Relaxed structures: U4ReOsAl6

Films of U4ReOsAl6 with (10-10) faces were cut to different thicknesses. Each has the bulk's composition, and bare surfaces. The in-plane lattice was held at the bulk's, and all atoms relaxed.

The (10-10) surface of U4ReOsAl6 (P-3m1), 4.5 Å film, spin-polarized, relaxed in PBEsol:
12
Lattice="5.2154 0 0 0 8.9816 0 0 0 16.0114" pbc="T T F"
Al 2.608 2.234 6.541
U 0 0.551 6.894
U 0 3.937 6.903
Al 1.31 6.743 7.041
Al 3.905 6.743 7.041
Os 2.608 0 8.006
Re 2.608 4.491 8.006
Al 1.31 2.239 8.97
Al 3.905 2.239 8.97
U 0 5.044 9.108
U 0 8.431 9.118
Al 2.608 6.747 9.47

The (10-10) surface of U4ReOsAl6 (P-3m1), 9.0 Å film, spin-polarized, relaxed in PBEsol:
24
Lattice="5.2154 0 0 0 8.9816 0 0 0 20.5284" pbc="T T F"
Al 2.608 2.234 6.511
U 0 0.495 6.978
U 0 4.006 6.987
Al 1.299 6.752 7.108
Al 3.916 6.752 7.108
Os 2.608 0.001 8.063
Re 2.608 4.488 8.079
Al 1.345 2.238 8.912
Al 3.871 2.238 8.912
U 0 4.931 9.313
U 0 8.558 9.329
Al 2.608 6.76 9.412
Al 0 2.222 11.116
U 2.608 0.424 11.199
U 2.608 4.05 11.216
Al 1.263 6.743 11.616
Al 3.952 6.743 11.616
Re 0 4.494 12.45
Os 0 8.98 12.465
Al 1.309 2.23 13.42
Al 3.907 2.23 13.42
U 2.608 4.975 13.542
U 2.608 8.486 13.551
Al 0 6.748 14.018

The (10-10) surface of U4ReOsAl6 (P-3m1), 13.6 Å film, spin-polarized, relaxed in PBEsol:
36
Lattice="5.2154 0 0 0 8.9816 0 0 0 25.0454" pbc="T T F"
Al 2.608 2.241 6.553
U 0 0.494 7.016
U 0 4.013 7.033
Al 1.3 6.753 7.162
Al 3.916 6.753 7.162
Os 2.608 0.001 8.108
Re 2.608 4.493 8.132
Al 1.348 2.24 8.95
Al 3.867 2.24 8.95
U 0 4.935 9.362
U 0 8.561 9.365
Al 2.608 6.762 9.469
Al 0 2.226 11.123
U 2.608 0.422 11.286
U 2.608 4.062 11.297
Al 1.286 6.747 11.684
Al 3.93 6.747 11.684
Os 0 0 12.523
Re 0 4.491 12.523
Al 1.286 2.235 13.361
Al 3.93 2.235 13.361
U 2.608 4.92 13.749
U 2.608 8.559 13.759
Al 0 6.755 13.922
Al 2.608 2.22 15.577
U 0 0.42 15.68
U 0 4.047 15.683
Al 1.348 6.741 16.095
Al 3.867 6.741 16.095
Re 2.608 4.489 16.913
Os 2.608 8.981 16.937
Al 1.3 2.229 17.884
Al 3.916 2.229 17.884
U 0 4.968 18.012
U 0 8.487 18.029
Al 2.608 6.741 18.492
